Tetragonal BaSrPt from first principles

This crystal was derived from BaSrCu (I4mm) by replacing Cu by Pt.

r2SCAN: meta-GGA DFT (our DFT code), gave the structure
HSE06: hybrid DFT (our DFT code), relaxed for itself

Computing times, on virtual CPUs of a shared AMD EPYC server
Method | k-points | One run
r2SCAN (our DFT code) | 9×9×9 | 57 s on 1 CPU
r2SCAN+rVV10 (VASP) | 9×9×9 | not given
HISS (our DFT code) | 7×7×7 | 34 s on 4 CPUs
HSE06 (our DFT code) | 7×7×7 | 36 s on 4 CPUs
One run is the wall time to compute the 3-atom cell from scratch, at fixed geometry with those k-points, plus any analysis of its bands, orbitals and charges, which differs between methods.

The plasma energy is the unscreened one, from the bands' slopes on the Fermi surface, which was sampled on a fine grid of its own, and not on the k-mesh. It is not the plasmon's energy, which is shifted by transitions between bands. Among metals that have been measured, Drude fits to optical data mostly come within 10% of such values for simple and noble metals. They are up to about 40% lower for transition metals and their compounds, and lower still for strongly correlated ones. The mean over directions is a root mean square. Spin-orbit coupling can matter with Pt: in tests on metals with 5d elements, it lowered the plasma energy by 5% typically and 17% at most. The resistivity is only the part that phonons cause in a perfect, ordered crystal, by the Boltzmann equation with harmonic phonons and no thermal expansion. In tests, half of 74 compounds measured 1.1 to 2 times r2SCAN's value, or 1.2 to 2.1 times PBEsol's, in part from their defects. A quarter measured more, carbides often several times as much, and a few about a third less than was computed. Spin-orbit coupling is left out, and can matter with Pt: in tests with Ta, W, Re, Ir and Pt, leaving it out put the resistivity 4 to 36% low. The mean over directions is the inverse of the mean conductivity, and is near a polycrystal's value. HSE06 tends to make a metal's bands too wide and its moments too large, so a GGA is often nearer to measurement.

Property | r2SCAN | HSE06
Formation energy (eV/atom) | −0.619 | −0.586
Volume per atom (Å³) | 36.45 | 36.79
Resistivity from phonons at 300 K (mean over directions), in μΩ cm | 57.2 | n/a
Drude plasma energy (mean over directions), in eV | 2.32 | n/a

It has no band gap in r2SCAN. It has none in HISS or HSE06 either. In GPAW, PBEsol gives a Drude plasma energy (mean over directions) of 2.43 eV (while in our DFT code it gives 2.53 eV). LDA in the program VASP disagrees on the volume per atom, giving 32.97 Å³. mBEEF in the program VASP has no result, as its relaxation didn't settle in 14 steps.

At 0 K, r2SCAN finds no imaginary vibration in a supercell of 192 atoms.

The crystal is tetragonal, I4mm (No. 107), with a = 3.838 Å, c = 14.851 Å. Its sites are Pt 2a (0, 0, 0.3665); Sr 2a (0, 0, 0.7524); Ba 2a (0, 0, 0.9902).